Relaxed structures: HfRuP

In HfRuP, one P atom in 9 (next to 6 Hf and 3 Ru) was replaced by B, S or As. All runs used one cell of 27 atoms, in which the atoms and the lattice relaxed.

HfRuP (P31m), relaxed in PBEsol (GPAW):
{"group": "P31m", "cell": {"a": 6.374, "c": 3.759}, "sites": [["Hf", "3c", 0, 0.5839, 0.5004], ["P", "1a", 0, 0, 0.4994], ["P", "2b", "1/3", "2/3", 0.0007], ["Ru", "3c", 0, 0.2456, 0.9993]]}

B substituting for P (next to 6 Hf and 3 Ru) in HfRuP (P31m), 1 in 9, relaxed in r2SCAN (VASP):
27
Lattice="-6.4327 0 -3.6887 3.2159 5.5711 -3.688 3.216 -5.5712 -3.688" pbc="T T T"
P -0.15 -0.056 -9.214
Ru 1.59 -0.031 -7.561
B -0.003 -3.716 -7.374
Ru -0.816 1.341 -7.381
P -3.22 1.856 -7.372
P -0.048 3.66 -7.372
Ru -0.808 -1.397 -7.207
Hf -1.888 -3.303 -5.625
Hf 1.298 -2.292 -5.624
Hf 3.726 0.011 -5.574
Hf 1.36 2.335 -5.576
P 0.029 0.152 -5.529
Hf -2.731 0.074 -5.395
Hf -1.92 3.17 -5.395
Ru 2.442 -4.178 -3.871
Ru -0.825 -1.367 -3.878
P -0.003 -3.716 -3.753
P 3.19 -1.794 -3.682
Ru 1.566 0.031 -3.691
P 0.065 3.701 -3.683
Ru 2.457 4.196 -3.692
Ru -4.825 -0.001 -3.522
Ru -0.808 1.393 -3.525
Hf 1.337 -2.347 -1.887
Hf -2.635 0.017 -1.937
P 0.114 -0.102 -1.839
Hf 1.426 2.324 -1.706

B substituting for P (next to 6 Hf and 3 Ru) in HfRuP (P31m), 1 in 9, relaxed in PBEsol (GPAW):
27
Lattice="-6.4 -0.0001 -3.686 3.1999 5.5424 -3.6857 3.1998 -5.5424 -3.6857" pbc="T T T"
P -0.118 -0.031 -9.215
Ru 1.572 -0.024 -7.507
B -0.003 -3.696 -7.371
Ru -0.802 1.334 -7.371
P -3.203 1.846 -7.362
P -0.036 3.649 -7.369
Ru -0.797 -1.387 -7.254
Hf -1.863 -3.273 -5.619
Hf 1.295 -2.298 -5.62
Hf 3.71 0.009 -5.558
Hf 1.35 2.32 -5.559
P 0.031 0.111 -5.53
Hf -2.704 0.067 -5.409
Hf -1.912 3.167 -5.409
Ru 2.43 -4.17 -3.816
Ru -0.809 -1.354 -3.82
P -0.002 -3.696 -3.74
P 3.175 -1.798 -3.683
Ru 1.553 0.023 -3.684
P 0.053 3.687 -3.684
Ru 2.441 4.181 -3.686
Ru -4.805 0.003 -3.567
Ru -0.805 1.379 -3.572
Hf 1.331 -2.332 -1.872
Hf -2.638 0.024 -1.934
P 0.078 -0.083 -1.844
Hf 1.407 2.304 -1.723

S substituting for P (next to 6 Hf and 3 Ru) in HfRuP (P31m), 1 in 9, relaxed in r2SCAN (VASP):
{"group": "R3", "cell": {"a": 11.035, "c": 11.376}, "sites": [["Hf", "9b", 0.1936, 0.7231, 0.8326], ["Hf", "9b", 0.1937, 0.7228, 0.1671], ["Hf", "9b", 0.1939, 0.1385, 0.8333], ["P", "3a", 0, 0, 0.0009], ["P", "3a", 0, 0, 0.6656], ["P", "9b", 0.0003, 0.3318, 0.8335], ["P", "9b", 0.0003, 0.666, 0.3332], ["Ru", "9b", 0.0806, 0.2506, 0.6656], ["Ru", "9b", 0.0812, 0.4981, 0.6687], ["Ru", "9b", 0.0833, 0.2495, 0.333], ["S", "3a", 0, 0, 0.3327]]}

S substituting for P (next to 6 Hf and 3 Ru) in HfRuP (P31m), 1 in 9, relaxed in PBEsol (GPAW):
{"group": "R3", "cell": {"a": 11.004, "c": 11.328}, "sites": [["Hf", "9b", 0.1939, 0.1385, 0.1667], ["Hf", "9b", 0.194, 0.7226, 0.5002], ["Hf", "9b", 0.1942, 0.7234, 0.1662], ["P", "3a", 0, 0, 0.3341], ["P", "3a", 0, 0, 0.9992], ["P", "9b", 0.0005, 0.666, 0.6665], ["P", "9b", 0.0015, 0.3345, 0.8335], ["Ru", "9b", 0.0803, 0.2511, 0.9993], ["Ru", "9b", 0.081, 0.4973, 0.0017], ["Ru", "9b", 0.0823, 0.2495, 0.6661], ["S", "3a", 0, 0, 0.666]]}

As substituting for P (next to 6 Hf and 3 Ru) in HfRuP (P31m), 1 in 9, relaxed in r2SCAN (VASP):
{"group": "R3", "cell": {"a": 11.122, "c": 11.324}, "sites": [["As", "3a", 0, 0, 0.6675], ["Hf", "9b", 0.192, 0.7251, 0.503], ["Hf", "9b", 0.1926, 0.7233, 0.1642], ["Hf", "9b", 0.1939, 0.7215, 0.8323], ["P", "3a", 0, 0, 0.333], ["P", "3a", 0, 0, 0.999], ["P", "9b", 0.0025, 0.6688, 0.3331], ["P", "9b", 0.0035, 0.3344, 0.167], ["Ru", "9b", 0.0751, 0.4939, 0.3375], ["Ru", "9b", 0.0801, 0.2506, 0.3319], ["Ru", "9b", 0.0825, 0.5013, 0.6644]]}

As substituting for P (next to 6 Hf and 3 Ru) in HfRuP (P31m), 1 in 9, relaxed in PBEsol (GPAW):
{"group": "R3", "cell": {"a": 11.092, "c": 11.265}, "sites": [["As", "3a", 0, 0, 0.6672], ["Hf", "9b", 0.1925, 0.7247, 0.5029], ["Hf", "9b", 0.1928, 0.7233, 0.1641], ["Hf", "9b", 0.1945, 0.7224, 0.8327], ["P", "3a", 0, 0, 0.3329], ["P", "3a", 0, 0, 0.9994], ["P", "9b", 0.0024, 0.6683, 0.3331], ["P", "9b", 0.0028, 0.3347, 0.1669], ["Ru", "9b", 0.0756, 0.4934, 0.3366], ["Ru", "9b", 0.0802, 0.251, 0.332], ["Ru", "9b", 0.0819, 0.4997, 0.6653]]}
